Monoclinic Fe2Pd3Ni from first principles

The starting structure is a calculated one from the Alexandria database (agm005822416).

How was it computed?
The geometry is from PBEsol (GPAW, 650 eV cutoff) under symmetry constraints. Single-point runs followed with r2SCAN (VASP). Values from the machine-learned potential MACE-MPA-0 follow a separate relaxation.

Computing times, on virtual CPUs of a shared Intel Xeon server
Method | k-points | One run
PBEsol (GPAW) | 11×11×7 | 5.5 min on 8 CPUs
r2SCAN (VASP) | 11×11×7 | not given
r2SCAN-L (VASP) | 11×11×7 | not given
MACE-MPA-0 | n/a | under 1 s on 1 CPU
PBEsol+DMFT (w2dynamics) | 10×10×6 | not given
One run is the wall time to compute the 6-atom cell from scratch, at fixed geometry with those k-points, plus any analysis of its bands, orbitals and charges, which differs between methods. DMFT's k-points and times are for primitive cells, which can have fewer atoms, and one run covers its bands and all the iterations of its loop.

The density of states is a broadened average over interpolated bands, and can be 20% or more from the value at the Fermi level itself. The spins were started parallel, and another order may lie lower.

Where are the atoms?
data_Fe2Pd3Ni
_symmetry_space_group_name_H-M 'C2/m'
_symmetry_Int_Tables_number 12
_cell_length_a 8.245
_cell_length_b 3.776
_cell_length_c 5.266
_cell_angle_alpha 90
_cell_angle_beta 106.66
_cell_angle_gamma 90
loop_
_atom_site_label
_atom_site_fract_x
_atom_site_fract_y
_atom_site_fract_z
Fe1 0.6612 0 0.3207
Ni1 0 0 0
Pd1 0 0 0.5
Pd2 0.332 0 0.1706

What is known of its stability?
At 0 K, MACE-MPA-0 finds no imaginary vibration in a supercell of 48 atoms.

What does the calculation predict?
Property | PBEsol | MACE-MPA-0 | r2SCAN
Formation energy (eV/atom) | −0.040 | −0.061 | n/a
Spin moment per atom (μB) | 1.28 | n/a | 1.38
Volume per atom (Å³) | 13.09 | 13.85 | n/a
Bulk modulus (GPa) | n/a | 168 | n/a
Density of states at E_F (states/eV per atom) | 0.92 | n/a | 0.80

It has no band gap in PBEsol, and the states at the Fermi level are mainly Fe d, Pd d and Ni d. The hybrid HSE06 in the program VASP has no result, as it failed a test of convergence. Dynamical mean-field theory (PBEsol+DMFT in w2dynamics; U = 6.6 eV and J = 0.82 eV on Fe d; U = 8.5 eV and J = 0.93 eV on Ni d; U = 5.1 eV and J = 0.7 eV on Pd d) describes the paramagnet at 600 K. Such results depend on U and J. The paramagnet is a metal whose carriers scatter strongly off the large moments of Fe, so no mass enhancement is given. It has unscreened d moments of up to 2.8 μB.